Relaxed structures: CuMnSb

Biaxial strain was applied to CuMnSb in the (001) plane. Positive strain is tensile. Indices refer to the conventional cell of the ordered crystal (I-4m2). The atoms and the rest of the lattice relaxed, so that the only stress is the imposed one.

CuMnSb (I-4m2), -2% biaxial strain in the (001) plane, spin-polarized, relaxed in PBE (VASP):
{"group": "I-4m2", "cell": {"a": 4.234, "c": 6.216}, "sites": [["Cu", "2d", 0, 0.5, 0.75], ["Mn", "2b", 0, 0, 0.5], ["Sb", "2a", 0, 0, 0]]}

CuMnSb (I-4m2), -1% biaxial strain in the (001) plane, spin-polarized, relaxed in PBE (VASP):
{"group": "I-4m2", "cell": {"a": 4.278, "c": 6.132}, "sites": [["Cu", "2d", 0, 0.5, 0.75], ["Mn", "2b", 0, 0, 0.5], ["Sb", "2a", 0, 0, 0]]}

CuMnSb (I-4m2), +1% biaxial strain in the (001) plane, spin-polarized, relaxed in PBE (VASP):
{"group": "I-4m2", "cell": {"a": 4.364, "c": 5.987}, "sites": [["Cu", "2d", 0, 0.5, 0.75], ["Mn", "2b", 0, 0, 0.5], ["Sb", "2a", 0, 0, 0]]}

CuMnSb (I-4m2), +2% biaxial strain in the (001) plane, spin-polarized, relaxed in PBE (VASP):
{"group": "I-4m2", "cell": {"a": 4.407, "c": 5.924}, "sites": [["Cu", "2d", 0, 0.5, 0.75], ["Mn", "2b", 0, 0, 0.5], ["Sb", "2a", 0, 0, 0]]}

CuMnSb (I-4m2), +2% biaxial strain in the (001) plane, other dimensions held, spin-polarized, relaxed in PBE (VASP):
{"group": "I-4m2", "cell": {"a": 4.407, "c": 6.055}, "sites": [["Cu", "2d", 0, 0.5, 0.75], ["Mn", "2b", 0, 0, 0.5], ["Sb", "2a", 0, 0, 0]]}
